Relaxed structures: YNbO4

In YNbO4, one Nb atom in 4 was replaced by Ga, As or Se. All runs used one cell of 24 atoms, in which the atoms and the lattice relaxed.

Ga substituting for Nb in YNbO4 (C2/c), 1 in 4, spin-polarized, relaxed in HSE06:
24
Lattice="-0.1457 -5.4971 -3.7818 -0.1457 5.4971 -3.7818 7.0728 0 -0.0397" pbc="T T T"
O 4.403 -0.376 -6.818
Ga 2.397 1.026 -6.633
O 0.391 -0.376 -6.449
O 5.614 3.207 -5.151
O 2.116 -2.303 -5.06
O 2.517 0.34 -4.937
Y 4.234 -1.349 -4.784
Nb 0.735 -1.137 -4.743
Y 0.707 4.148 -4.7
O 5.864 0.383 -4.568
O 6.399 -2.29 -4.373
O 2.824 3.194 -4.425
O 3.954 -3.21 -3.238
O 0.435 2.307 -3.213
O 0.925 -0.369 -2.992
Y 6.079 -4.108 -2.871
Nb 6.079 1.208 -2.871
Y 2.543 1.391 -2.851
O 4.161 -0.369 -2.711
O 1.132 -3.21 -2.465
O 4.652 2.307 -2.489
O 6.295 0.383 -1.175
Nb 4.351 -1.137 -0.96
O 2.569 0.34 -0.765

Ga substituting for Nb in YNbO4 (C2/c), 1 in 4, spin-polarized, relaxed in PBEsol:
24
Lattice="-0.1278 -5.4416 -3.7462 -0.1278 5.4416 -3.7462 7.1033 0 -0.0739" pbc="T T T"
O 4.5 -0.404 -6.771
Ga 2.44 1.217 -6.584
O 0.381 -0.404 -6.396
O 5.69 3.138 -5.079
O 2.179 -2.31 -5.034
O 2.547 0.329 -4.94
Y 4.275 -1.376 -4.731
Nb 0.76 -1.156 -4.718
Y 0.733 4.065 -4.69
O 5.905 0.347 -4.544
O 6.421 -2.303 -4.416
O 2.829 3.131 -4.387
O 4.049 -3.125 -3.178
O 0.475 2.305 -3.16
O 0.95 -0.34 -2.98
Y 6.12 -4.052 -2.874
Nb 6.12 1.215 -2.874
Y 2.568 1.364 -2.837
O 4.186 -0.34 -2.695
O 1.087 -3.125 -2.497
O 4.661 2.305 -2.515
O 6.334 0.347 -1.205
Nb 4.375 -1.156 -0.957
O 2.589 0.329 -0.735

Ga substituting for Nb in YNbO4 (C2/c), 1 in 4, spin-polarized, relaxed in r2SCAN:
24
Lattice="-0.1298 -5.4946 -3.7691 -0.1298 5.4946 -3.7691 7.127 0 -0.0714" pbc="T T T"
O 4.501 -0.394 -6.817
Ga 2.446 1.124 -6.623
O 0.391 -0.394 -6.428
O 2.176 -2.316 -5.055
O 5.679 3.182 -5.149
O 2.556 0.348 -4.958
Y 4.289 -1.358 -4.778
Nb 0.771 -1.157 -4.741
Y 0.731 4.136 -4.698
O 5.917 0.371 -4.565
O 6.469 -2.313 -4.399
O 2.845 3.179 -4.421
O 4.025 -3.192 -3.227
O 0.466 2.32 -3.199
O 0.97 -0.367 -2.993
Y 6.139 -4.11 -2.889
Nb 6.139 1.234 -2.889
Y 2.575 1.385 -2.854
O 4.181 -0.367 -2.714
O 1.126 -3.192 -2.481
O 4.685 2.32 -2.509
O 6.361 0.371 -1.213
Nb 4.38 -1.157 -0.967
O 2.594 0.348 -0.749

As substituting for Nb in YNbO4 (C2/c), 1 in 4, relaxed in HSE06:
24
Lattice="-0.0781 -5.5184 -3.6337 -0.0781 5.5184 -3.6337 7.2907 0 -0.1738" pbc="T T T"
O 4.788 -0.459 -6.745
Y 6.243 1.335 -6.511
O 0.407 -0.459 -6.103
O 2.359 -2.272 -4.969
O 2.867 0.501 -5.007
O 6.028 3.128 -5.01
Y 4.436 -1.378 -4.678
Nb 0.792 -1.39 -4.554
Y 0.837 4.14 -4.536
O 6.535 -2.391 -4.379
O 6.012 0.371 -4.407
O 2.914 3.247 -4.245
O 4.095 -3.204 -3.048
O 1.17 -0.404 -3.01
O 0.576 2.343 -3.021
Nb 6.321 1.368 -2.877
As 2.675 -4.112 -2.79
Y 2.675 1.419 -2.79
O 4.181 -0.404 -2.571
O 4.775 2.343 -2.56
O 1.256 -3.204 -2.533
O 6.63 0.371 -1.348
Nb 4.559 -1.39 -1.027
O 2.484 0.501 -0.574

As substituting for Nb in YNbO4 (C2/c), 1 in 4, relaxed in PBEsol:
24
Lattice="-0.0825 -5.4772 -3.6301 -0.0825 5.4772 -3.6301 7.26 0 -0.1642" pbc="T T T"
O 4.747 -0.441 -6.711
Y 6.208 1.325 -6.496
O 0.41 -0.441 -6.118
O 2.352 -2.267 -4.952
O 2.831 0.478 -4.978
O 6.01 3.089 -4.988
Y 4.413 -1.37 -4.666
Nb 0.779 -1.367 -4.548
Y 0.825 4.107 -4.533
O 6.489 -2.388 -4.375
O 6.008 0.341 -4.41
O 2.887 3.21 -4.247
O 4.094 -3.163 -3.03
O 1.149 -0.381 -2.986
O 0.577 2.342 -3.003
Nb 6.291 1.348 -2.866
As 2.661 -4.085 -2.784
Y 2.661 1.413 -2.784
O 4.173 -0.381 -2.582
O 4.744 2.342 -2.566
O 1.227 -3.163 -2.539
O 6.573 0.341 -1.322
Nb 4.543 -1.367 -1.02
O 2.49 0.478 -0.59

As substituting for Nb in YNbO4 (C2/c), 1 in 4, relaxed in r2SCAN:
24
Lattice="-0.0805 -5.5213 -3.6437 -0.0805 5.5213 -3.6437 7.3003 0 -0.1697" pbc="T T T"
O 4.788 -0.455 -6.75
Y 6.247 1.337 -6.525
O 0.406 -0.455 -6.13
O 2.363 -2.276 -4.98
O 2.86 0.497 -5.016
O 6.04 3.123 -5.017
Y 4.439 -1.38 -4.686
Nb 0.788 -1.385 -4.567
Y 0.835 4.141 -4.551
O 6.534 -2.398 -4.389
O 6.028 0.359 -4.422
O 2.911 3.245 -4.256
O 4.102 -3.202 -3.05
O 1.166 -0.396 -3.009
O 0.579 2.351 -3.023
Nb 6.327 1.365 -2.881
As 2.677 -4.116 -2.796
Y 2.677 1.42 -2.796
O 4.188 -0.396 -2.583
O 4.776 2.351 -2.57
O 1.253 -3.202 -2.543
O 6.626 0.359 -1.341
Nb 4.566 -1.385 -1.026
O 2.494 0.497 -0.577

Se substituting for Nb in YNbO4 (C2/c), 1 in 4, spin-polarized, relaxed in HSE06:
24
Lattice="-0.1708 -5.5086 -3.8035 -0.1708 5.5086 -3.8035 7.0147 0 0.009" pbc="T T T"
O 4.366 -0.448 -6.834
Se 2.332 1.168 -6.653
Y 5.839 1.354 -6.648
O 0.298 -0.448 -6.472
O 2.072 -2.217 -5.14
O 5.615 3.179 -5.146
O 2.574 0.478 -4.925
Y 4.152 -1.395 -4.77
Nb 0.609 -1.175 -4.753
Y 0.683 4.113 -4.732
O 5.794 0.347 -4.55
O 2.762 3.292 -4.362
O 6.234 -2.329 -4.347
O 0.401 2.298 -3.207
O 3.799 -3.29 -3.122
O 0.895 -0.363 -3.037
Nb 6.01 1.167 -2.845
Y 2.502 1.482 -2.849
O 4.109 -0.363 -2.661
O 1.206 -3.29 -2.576
O 4.604 2.298 -2.491
O 6.226 0.347 -1.139
Nb 4.396 -1.175 -0.946
O 2.431 0.478 -0.774

Se substituting for Nb in YNbO4 (C2/c), 1 in 4, spin-polarized, relaxed in PBEsol:
24
Lattice="-0.1746 -5.4687 -3.8137 -0.1746 5.4687 -3.8137 6.9535 0 0.0187" pbc="T T T"
O 4.277 -0.419 -6.819
Se 2.302 1.154 -6.667
Y 5.779 1.364 -6.658
O 0.327 -0.419 -6.515
O 5.557 3.157 -5.151
O 2.049 -2.246 -5.147
O 2.477 0.413 -4.907
Y 4.113 -1.399 -4.773
Nb 0.616 -1.14 -4.769
Y 0.666 4.07 -4.747
O 5.752 0.343 -4.581
O 6.175 -2.312 -4.351
O 2.73 3.223 -4.373
O 0.395 2.303 -3.219
O 3.781 -3.228 -3.116
O 0.862 -0.346 -3.015
Y 2.477 1.465 -2.853
Nb 5.953 1.141 -2.844
O 4.091 -0.346 -2.691
O 1.172 -3.228 -2.59
O 4.558 2.303 -2.487
O 6.155 0.343 -1.107
Nb 4.337 -1.14 -0.938
O 2.476 0.413 -0.799

Se substituting for Nb in YNbO4 (C2/c), 1 in 4, spin-polarized, relaxed in r2SCAN:
24
Lattice="-0.1684 -5.5121 -3.8114 -0.1684 5.5121 -3.8114 7.0361 0 0.0037" pbc="T T T"
O 4.382 -0.444 -6.848
Se 2.344 1.184 -6.669
Y 5.862 1.358 -6.667
O 0.305 -0.444 -6.489
O 2.088 -2.236 -5.152
O 5.641 3.173 -5.16
O 2.577 0.462 -4.93
Y 4.169 -1.397 -4.781
Nb 0.621 -1.182 -4.764
Y 0.687 4.115 -4.745
O 5.812 0.348 -4.567
O 6.252 -2.339 -4.362
O 2.768 3.276 -4.374
O 0.411 2.313 -3.212
O 3.819 -3.271 -3.129
O 0.904 -0.363 -3.04
Nb 6.03 1.177 -2.855
Y 2.512 1.476 -2.857
O 4.12 -0.363 -2.674
O 1.206 -3.271 -2.586
O 4.614 2.313 -2.502
O 6.249 0.348 -1.144
Nb 4.404 -1.182 -0.95
O 2.448 0.462 -0.784
